Relaxed structures: MgCoO3

Films of MgCoO3 with (0001) faces were cut to different thicknesses. Each has the bulk's composition, and bare surfaces. Indices refer to the conventional cell of the ordered crystal (R-3). The in-plane lattice was held at the bulk's, and all atoms relaxed.

The (0001) surface of MgCoO3 (R-3), 4.5 Å film, spin-polarized, relaxed in r2SCAN:
10
Lattice="4.8822 0 0 -2.4411 4.2281 0 0 0 16.7487" pbc="T T F"
Mg 2.441 1.409 6.864
O -0.595 1.409 7.331
O 1.518 3.008 7.331
O -0.923 4.038 7.331
Co 0 0 8.374
Co 0 2.819 8.374
O 0.595 1.409 9.418
O -1.518 3.008 9.418
O 0.923 4.038 9.418
Mg 2.441 1.409 9.885

The (0001) surface of MgCoO3 (R-3), 4.5 Å film, spin-polarized, relaxed in PBEsol:
10
Lattice="4.889 0 0 -2.4445 4.234 0 0 0 16.7487" pbc="T T F"
Mg 2.444 1.411 6.876
O -0.594 1.411 7.333
O 1.519 3.014 7.333
O -0.925 4.043 7.333
Co 0 0 8.374
Co 0 2.823 8.374
O 0.594 1.411 9.415
O -1.519 3.014 9.415
O 0.925 4.043 9.415
Mg 2.444 1.411 9.873

The (0001) surface of MgCoO3 (R-3), 13.5 Å film, spin-polarized, relaxed in r2SCAN:
30
Lattice="4.8822 0 0 -2.4411 4.2281 0 0 0 25.7352" pbc="T T F"
O -0.578 1.382 7.245
O 1.533 3.037 7.245
O -0.956 4.038 7.245
Mg 2.441 1.409 7.757
Co 0 2.819 8.147
Co 0 0 8.259
O 0.795 1.482 9.26
O -1.555 2.799 9.26
O 0.76 4.176 9.26
Mg 2.441 1.409 10.411
Mg 0 2.819 10.869
O 1.596 0.177 11.826
O 3.931 1.294 11.826
O 1.796 2.758 11.826
Co 0 0 12.771
Co 2.441 1.409 12.964
O 3.392 0.115 13.909
O 0.845 1.233 13.909
O 3.086 2.88 13.909
Mg 0 2.819 14.866
Mg 0 0 15.325
O -0.76 1.462 16.476
O 1.555 2.839 16.476
O -0.795 4.156 16.476
Co 2.441 1.409 17.476
Co 0 2.819 17.588
Mg 0 0 17.978
O 3.019 0.028 18.49
O 0.956 1.6 18.49
O 3.349 2.601 18.49

The (0001) surface of MgCoO3 (R-3), 13.5 Å film, spin-polarized, relaxed in PBEsol:
30
Lattice="4.889 0 0 -2.4445 4.234 0 0 0 25.7352" pbc="T T F"
O -0.546 1.384 7.245
O 1.518 3.069 7.245
O -0.973 4.014 7.245
Mg 2.444 1.411 7.693
Co 0 2.823 8.18
Co 0 0 8.277
O 0.786 1.476 9.264
O -1.559 2.815 9.264
O 0.773 4.177 9.264
Mg 2.444 1.411 10.407
Mg 0 2.823 10.899
O 1.599 0.176 11.831
O 3.937 1.297 11.831
O 1.797 2.761 11.831
Co 0 0 12.772
Co 2.444 1.411 12.963
O 3.396 0.114 13.904
O 0.845 1.236 13.904
O 3.092 2.884 13.904
Mg 0 2.823 14.836
Mg 0 0 15.328
O -0.773 1.469 16.471
O 1.559 2.83 16.471
O -0.786 4.169 16.471
Co 2.444 1.411 17.458
Co 0 2.823 17.555
Mg 0 0 18.042
O 2.99 0.027 18.491
O 0.973 1.631 18.491
O 3.371 2.576 18.491

The (0001) surface of MgCoO3 (R-3), 18.0 Å film, spin-polarized, relaxed in r2SCAN:
40
Lattice="4.8822 0 0 -2.4411 4.2281 0 0 0 30.2285" pbc="T T F"
O -0.58 1.382 7.242
O 1.534 3.035 7.242
O -0.955 4.039 7.242
Mg 2.441 1.409 7.764
Co 0 2.819 8.141
Co 0 0 8.255
O 0.796 1.482 9.257
O -1.556 2.798 9.257
O 0.759 4.176 9.257
Mg 2.441 1.409 10.415
Mg 0 2.819 10.853
O 1.603 0.166 11.83
O 3.937 1.305 11.83
O 1.784 2.757 11.83
Co 0 0 12.787
Co 2.441 1.409 12.963
O 3.417 0.144 13.91
O 0.857 1.197 13.91
O 3.049 2.887 13.91
Mg 0 2.819 14.729
Mg 0 0 15.499
O -0.857 1.622 16.318
O 1.465 2.675 16.318
O -0.608 4.159 16.318
Co 2.441 1.409 17.265
Co 0 2.819 17.441
O 3.098 0.062 18.399
O 0.945 1.514 18.399
O 3.28 2.652 18.399
Mg 0 0 19.376
Mg 2.441 1.409 19.814
O 1.556 0.021 20.972
O 4.086 1.337 20.972
O 1.682 2.87 20.972
Co 0 2.819 21.974
Co 0 0 22.087
Mg 2.441 1.409 22.465
O 0.58 1.437 22.986
O -1.486 3.008 22.986
O 0.907 4.011 22.986

The (0001) surface of MgCoO3 (R-3), 18.0 Å film, spin-polarized, relaxed in PBEsol:
40
Lattice="4.889 0 0 -2.4445 4.234 0 0 0 30.2285" pbc="T T F"
O -0.546 1.384 7.249
O 1.519 3.069 7.249
O -0.973 4.015 7.249
Mg 2.444 1.411 7.704
Co 0 2.823 8.183
Co 0 0 8.281
O 0.787 1.476 9.268
O -1.559 2.814 9.268
O 0.772 4.178 9.268
Mg 2.444 1.411 10.418
Mg 0 2.823 10.893
O 1.605 0.168 11.841
O 3.942 1.306 11.841
O 1.787 2.761 11.841
Co 0 0 12.796
Co 2.444 1.411 12.971
O 3.421 0.146 13.912
O 0.861 1.198 13.912
O 3.052 2.889 13.912
Mg 0 2.823 14.72
Mg 0 0 15.508
O -0.861 1.625 16.316
O 1.468 2.676 16.316
O -0.607 4.167 16.316
Co 2.444 1.411 17.257
Co 0 2.823 17.432
O 3.102 0.062 18.388
O 0.947 1.517 18.388
O 3.284 2.655 18.388
Mg 0 0 19.335
Mg 2.444 1.411 19.81
O 1.559 0.009 20.96
O 4.102 1.346 20.96
O 1.672 2.879 20.96
Co 0 2.823 21.947
Co 0 0 22.045
Mg 2.444 1.411 22.525
O 0.546 1.438 22.979
O -1.472 3.042 22.979
O 0.926 3.988 22.979
